Relaxed structures: WFe3Si2

Hydrostatic pressure was applied to WFe3Si2. The atoms and the lattice relaxed at each pressure.

WFe3Si2 (P4/mmm), relaxed in r2SCAN (VASP):
{"group": "P4/mmm", "cell": {"a": 2.718, "c": 8.989}, "sites": [["Fe", "1d", 0.5, 0.5, 0.5], ["Fe", "2h", 0.5, 0.5, 0.1996], ["Si", "2g", 0, 0, 0.3452], ["W", "1a", 0, 0, 0]]}

WFe3Si2 (P4/mmm), relaxed in PBEsol (GPAW):
{"group": "P4/mmm", "cell": {"a": 2.723, "c": 9.016}, "sites": [["Fe", "1d", 0.5, 0.5, 0.5], ["Fe", "2h", 0.5, 0.5, 0.198], ["Si", "2g", 0, 0, 0.3445], ["W", "1a", 0, 0, 0]]}

WFe3Si2 (P4/mmm), relaxed in SCAN+rVV10 (VASP):
{"group": "P4/mmm", "cell": {"a": 2.7, "c": 8.963}, "sites": [["Fe", "1d", 0.5, 0.5, 0.5], ["Fe", "2h", 0.5, 0.5, 0.2], ["Si", "2g", 0, 0, 0.3453], ["W", "1a", 0, 0, 0]]}

WFe3Si2 (P4/mmm), at 3 GPa, relaxed in r2SCAN (VASP):
{"group": "P4/mmm", "cell": {"a": 2.709, "c": 8.959}, "sites": [["Fe", "1d", 0.5, 0.5, 0.5], ["Fe", "2h", 0.5, 0.5, 0.1996], ["Si", "2g", 0, 0, 0.3453], ["W", "1a", 0, 0, 0]]}

WFe3Si2 (P4/mmm), at 3 GPa, relaxed in PBEsol (GPAW):
{"group": "P4/mmm", "cell": {"a": 2.714, "c": 8.983}, "sites": [["Fe", "1d", 0.5, 0.5, 0.5], ["Fe", "2h", 0.5, 0.5, 0.198], ["Si", "2g", 0, 0, 0.3445], ["W", "1a", 0, 0, 0]]}

WFe3Si2 (P4/mmm), at 3 GPa, relaxed in SCAN+rVV10 (VASP):
{"group": "P4/mmm", "cell": {"a": 2.693, "c": 8.928}, "sites": [["Fe", "1d", 0.5, 0.5, 0.5], ["Fe", "2h", 0.5, 0.5, 0.2003], ["Si", "2g", 0, 0, 0.3454], ["W", "1a", 0, 0, 0]]}

WFe3Si2 (P4/mmm), at 6 GPa, relaxed in r2SCAN (VASP):
{"group": "P4/mmm", "cell": {"a": 2.701, "c": 8.93}, "sites": [["Fe", "1d", 0.5, 0.5, 0.5], ["Fe", "2h", 0.5, 0.5, 0.1995], ["Si", "2g", 0, 0, 0.3453], ["W", "1a", 0, 0, 0]]}

WFe3Si2 (P4/mmm), at 6 GPa, relaxed in PBEsol (GPAW):
{"group": "P4/mmm", "cell": {"a": 2.705, "c": 8.953}, "sites": [["Fe", "1d", 0.5, 0.5, 0.5], ["Fe", "2h", 0.5, 0.5, 0.198], ["Si", "2g", 0, 0, 0.3446], ["W", "1a", 0, 0, 0]]}

WFe3Si2 (P4/mmm), at 6 GPa, relaxed in SCAN+rVV10 (VASP):
{"group": "P4/mmm", "cell": {"a": 2.685, "c": 8.898}, "sites": [["Fe", "1d", 0.5, 0.5, 0.5], ["Fe", "2h", 0.5, 0.5, 0.2004], ["Si", "2g", 0, 0, 0.3455], ["W", "1a", 0, 0, 0]]}

WFe3Si2 (P4/mmm), at 12 GPa, relaxed in r2SCAN (VASP):
{"group": "P4/mmm", "cell": {"a": 2.685, "c": 8.875}, "sites": [["Fe", "1d", 0.5, 0.5, 0.5], ["Fe", "2h", 0.5, 0.5, 0.1995], ["Si", "2g", 0, 0, 0.3454], ["W", "1a", 0, 0, 0]]}

WFe3Si2 (P4/mmm), at 12 GPa, relaxed in PBEsol (GPAW):
{"group": "P4/mmm", "cell": {"a": 2.689, "c": 8.896}, "sites": [["Fe", "1d", 0.5, 0.5, 0.5], ["Fe", "2h", 0.5, 0.5, 0.198], ["Si", "2g", 0, 0, 0.3447], ["W", "1a", 0, 0, 0]]}

WFe3Si2 (P4/mmm), at 12 GPa, relaxed in SCAN+rVV10 (VASP):
{"group": "P4/mmm", "cell": {"a": 2.672, "c": 8.842}, "sites": [["Fe", "1d", 0.5, 0.5, 0.5], ["Fe", "2h", 0.5, 0.5, 0.2005], ["Si", "2g", 0, 0, 0.3456], ["W", "1a", 0, 0, 0]]}
